Computed properties of BaGeCO (R3m)

This crystal was built from PbGeCO (R3m; itself made from InP by substitution) by replacing Pb by Sn, then replacing Sn by Ba.

Method
The geometry is from PBEsol (VASP, 520 eV cutoff) under symmetry constraints.

Computing times, on virtual CPUs of a shared server
Method | k-points | One run
PBEsol (VASP) | 12×12×12 | 2.6 min on 1 CPU
r2SCAN (VASP) | 12×12×12 | 7.2 min on 2 CPUs
One run is the wall time to compute the 4-atom cell from scratch, at fixed geometry with those k-points, plus any analysis of its bands, orbitals and charges, which differs between methods.

The cell's proportions changed by 34% as it relaxed. A machine-learned potential finds that this structure, once disturbed, distorts and gains at least 727 meV per atom. The density of states is a broadened average over interpolated bands, and can be 20% or more from the value at the Fermi level itself. The formation energy's elemental references include diamond-cubic C. The Fermi velocity is from interpolated bands, which at times puts it 10 to 20% too low.

Structure
{"space_group": "R3m (No. 160, hexagonal axes)", "abc_angstrom": [3.68, 3.68, 20.08], "angles": [90, 90, 120], "sites": [["C", "3a", 0, 0, 0.9037], ["O", "3a", 0, 0, 0.3585], ["Ge", "3a", 0, 0, 0.9966], ["Ba", "3a", 0, 0, 0.4913]]}

Properties
Property | PBEsol
Formation energy (eV/atom) | 0.300
Volume per atom (Å³) | 19.63
Density of states at E_F (states/eV per atom) | 1.23
Mean Fermi velocity (10⁵ m/s) | 1.5

It has no band gap in PBEsol. The machine-learned potential SevenNet-0 has no result, as it relaxes the crystal to another structure.

Stability
In PBEsol it is unstable against its elements.